Relaxed structures: MgO

Films of MgO with (100) faces were cut to different thicknesses. Each has the bulk's composition, and bare surfaces. The in-plane lattice was held at the bulk's, and all atoms relaxed.

The (100) surface of MgO (P42/mnm), 5.6 Å film, relaxed in PBE (Quantum ESPRESSO):
8
Lattice="5.5681 0 0 0 3.2937 0 0 0 16.5681" pbc="T T F"
O 3.725 0 7.129
O 0.941 1.647 7.129
Mg 1.845 0 7.197
Mg 4.63 1.647 7.197
O 1.843 0 9.439
Mg 3.723 0 9.371
Mg 0.939 1.647 9.371
O 4.627 1.647 9.439

The (100) surface of MgO (P42/mnm), 8.3 Å film, relaxed in PBE (Quantum ESPRESSO):
12
Lattice="5.5681 0 0 0 3.2937 0 0 0 19.3472" pbc="T T F"
O 0.968 1.647 6.786
Mg 4.672 1.647 6.912
Mg 1.785 0 7.31
O 3.772 0 7.307
O 1.79 0 9.399
Mg 3.741 0 9.372
O 4.574 1.647 9.948
Mg 0.957 1.647 9.975
O 0.988 1.647 12.041
Mg 4.569 1.647 12.038
Mg 1.888 0 12.435
O 3.752 0 12.562

The (100) surface of MgO (P42/mnm), 11.1 Å film, relaxed in PBE (Quantum ESPRESSO):
16
Lattice="5.5681 0 0 0 3.2937 0 0 0 22.1264" pbc="T T F"
O 0.989 1.647 6.735
Mg 4.692 1.647 6.867
Mg 1.79 0 7.307
O 3.799 0 7.31
O 1.788 0 9.379
Mg 3.751 0 9.362
O 4.566 1.647 10.028
Mg 0.995 1.647 10.058
O 1.002 1.647 12.099
Mg 4.573 1.647 12.068
O 3.78 0 12.748
Mg 1.817 0 12.764
O 1.769 0 14.816
Mg 3.778 0 14.82
Mg 0.876 1.647 15.259
O 4.579 1.647 15.391

The (100) surface of MgO (P42/mnm), 13.9 Å film, relaxed in PBE (Quantum ESPRESSO):
20
Lattice="5.5681 0 0 0 3.2937 0 0 0 24.9055" pbc="T T F"
O 0.983 1.647 6.721
Mg 4.685 1.647 6.855
Mg 1.78 0 7.3
O 3.793 0 7.307
O 1.775 0 9.369
Mg 3.74 0 9.357
O 4.55 1.647 10.041
Mg 0.992 1.647 10.07
O 1 1.647 12.101
Mg 4.566 1.647 12.072
Mg 1.782 0 12.834
O 3.784 0 12.804
Mg 3.776 0 14.835
O 1.766 0 14.864
Mg 0.956 1.647 15.549
O 4.559 1.647 15.536
O 1.009 1.647 17.598
Mg 4.564 1.647 17.605
Mg 1.901 0 18.051
O 3.767 0 18.185
